Relaxed structures: NbCo4Al5

One point defect at a time was put into NbCo4Al5: Co-on-Al antisite (site 1 of 3); Nb vacancy. The perfect cell has 40 atoms. Its lattice was held, and the atoms relaxed.

A neutral Co-on-Al antisite (site 1 of 3) in NbCo4Al5 (P4/mmm), 40-atom cell, spin-polarized, relaxed in r2SCAN:
{"group": "I4/mmm", "cell": {"a": 5.661, "c": 30.727}, "sites": [["Al", "2a", 0, 0, 0], ["Al", "4c", 0, 0.5, 0], ["Al", "4e", 0, 0, 0.0914], ["Al", "4e", 0, 0, 0.1835], ["Al", "4e", 0, 0, 0.3165], ["Al", "4e", 0, 0, 0.4076], ["Al", "8g", 0, 0.5, 0.0922], ["Al", "8g", 0, 0.5, 0.1835], ["Co", "2b", 0, 0, 0.5], ["Co", "16m", 0.2469, 0.2469, 0.4543], ["Co", "16m", 0.2496, 0.2496, 0.1387], ["Nb", "8f", 0.25, 0.25, 0.25]]}

A neutral Co-on-Al antisite (site 1 of 3) in NbCo4Al5 (P4/mmm), 40-atom cell, spin-polarized, relaxed in PBEsol:
{"group": "I4/mmm", "cell": {"a": 5.653, "c": 30.658}, "sites": [["Al", "2a", 0, 0, 0], ["Al", "4c", 0, 0.5, 0], ["Al", "4e", 0, 0, 0.092], ["Al", "4e", 0, 0, 0.184], ["Al", "4e", 0, 0, 0.3159], ["Al", "4e", 0, 0, 0.4087], ["Al", "8g", 0, 0.5, 0.0921], ["Al", "8g", 0, 0.5, 0.1841], ["Co", "2b", 0, 0, 0.5], ["Co", "16m", 0.249, 0.249, 0.4544], ["Co", "16m", 0.2497, 0.2497, 0.3616], ["Nb", "8f", 0.25, 0.25, 0.25]]}

A neutral Nb vacancy in NbCo4Al5 (P4/mmm), 40-atom cell, relaxed in r2SCAN:
{"group": "I4/mmm", "cell": {"a": 5.661, "c": 30.727}, "sites": [["Al", "8f", 0.25, 0.25, 0.25], ["Al", "16m", 0.2445, 0.2445, 0.0642], ["Al", "16m", 0.2493, 0.2493, 0.3429], ["Co", "4e", 0, 0, 0.113], ["Co", "4e", 0, 0, 0.2042], ["Co", "4e", 0, 0, 0.2962], ["Co", "4e", 0, 0, 0.3895], ["Co", "8g", 0, 0.5, 0.1103], ["Co", "8g", 0, 0.5, 0.2036], ["Nb", "2b", 0, 0, 0.5], ["Nb", "4c", 0, 0.5, 0]]}

A neutral Nb vacancy in NbCo4Al5 (P4/mmm), 40-atom cell, relaxed in PBEsol:
{"group": "I4/mmm", "cell": {"a": 5.653, "c": 30.658}, "sites": [["Al", "8f", 0.25, 0.25, 0.25], ["Al", "16m", 0.2444, 0.2444, 0.0637], ["Al", "16m", 0.249, 0.249, 0.3432], ["Co", "4e", 0, 0, 0.1126], ["Co", "4e", 0, 0, 0.204], ["Co", "4e", 0, 0, 0.2963], ["Co", "4e", 0, 0, 0.39], ["Co", "8g", 0, 0.5, 0.1098], ["Co", "8g", 0, 0.5, 0.2034], ["Nb", "2b", 0, 0, 0.5], ["Nb", "4c", 0, 0.5, 0]]}
